Crystal record: SrCuCrF6 (P-31c)

The starting structure is that of LiSrTiF6 (P-31c), with Ti replaced by Cr, and Li replaced by Cu.

VASP relaxed the atoms and the lattice in PBE+U, with PBE PAW potentials (F, Cr_pv, Cu, Sr_sv), a 520 eV cutoff, Gaussian smearing of 0.05 eV, U = 3.7 eV on Cr d and 5×5×2 k-points along the computed cell's own vectors. r2SCAN was run once at that geometry, with no U, from the same starting spins. Its potential for Cr has the 3p shell in the core. The spins are collinear and spin–orbit coupling is left out, so no moment has an orbital part. An atom's moment is the part within a sphere round it, so the atoms' moments needn't add up to the cell's. In a test, such moments on V to Ni lay typically 0.2 to 0.4 μB from measured ordered moments. In a test, a search of spin orders like the one below ended with antiparallel spins for three in four known antiferromagnets, and with parallel ones for seven in eight ferromagnets.

Computing times, on virtual CPUs of a shared Intel Xeon server
Method | k-points | Work | Runs | Total CPU time
PBE+U (VASP) | 5×5×2 | 1 cell of 18 atoms, relaxed | 5 | 55 min
r2SCAN (VASP) | 5×5×2 | 1 cell of 18 atoms, fixed geometry | 1 | 2.7 h
A total includes any relaxation, mostly from another method's geometry, and further runs for band edges, spin states, other properties or references, whose cells and meshes can differ.

The PBE+U formation energy is against the pure elements, each relaxed by the same method but with no U on Cr. It includes the fitted corrections of Wang et al. (2021) that the Materials Project uses: −0.462 eV for each F and −1.999 eV for each Cr. In a test on known compounds, such values lay typically 0.05 eV per atom from measured enthalpies, and over 0.18 in one case of ten. It doesn't show whether the crystal is stable against other compounds.

Net spin moment of the 18-atom cell: PBE+U gives 6.00 μB, r2SCAN gives 6.00 μB
Formation energy: PBE+U gives −3.015 eV/atom
Volume: PBE+U gives 15.20 Å³ per atom

In PBE+U the state given has parallel spins, and a gap at the computed k-points. Its spins started with sizes of 4 μB on Cr and 1 μB on Cu. The crystal was first relaxed from a start with parallel spins, and one other pattern of signs was then tried at that geometry. The first state is the one given. The other had antiparallel spins that cancel, and lay within 1 meV per atom of Cr of it, above or below. So small a difference leaves the true order open. The relaxation kept the symmetry of the atoms and their starting spins. Any distortions of under 0.02 Å were then averaged out.

The crystal is trigonal (P-31c). Its 18-atom cell in JSON:
{"lattice_angstrom": [[5.558, 0.0, 0.0], [-2.779, 4.8133, 0.0], [0.0, 0.0, 10.2297]], "species": ["F", "F", "F", "F", "F", "F", "F", "F", "F", "F", "F", "F", "Cr", "Cr", "Cu", "Cu", "Sr", "Sr"], "fractional": [[0.662, 0.04, 0.6418], [0.338, 0.96, 0.3582], [0.96, 0.622, 0.6418], [0.662, 0.622, 0.8582], [0.04, 0.378, 0.3582], [0.338, 0.378, 0.1418], [0.378, 0.338, 0.6418], [0.96, 0.338, 0.8582], [0.622, 0.662, 0.3582], [0.04, 0.662, 0.1418], [0.378, 0.04, 0.8582], [0.622, 0.96, 0.1418], [0.6667, 0.3333, 0.75], [0.3333, 0.6667, 0.25], [0.3333, 0.6667, 0.75], [0.6667, 0.3333, 0.25], [0.0, 0.0, 0.5], [0.0, 0.0, 0.0]]}

Spin moments in μB, in the same order of atoms:
PBE+U: 0.00 0.00 0.00 0.00 0.00 0.00 0.00 0.00 0.00 0.00 0.00 0.00 2.96 2.96 −0.03 −0.03 0.00 0.00
r2SCAN: 0.01 0.01 0.01 0.01 0.01 0.01 0.01 0.01 0.01 0.01 0.01 0.01 2.91 2.91 −0.03 −0.03 0.00 0.00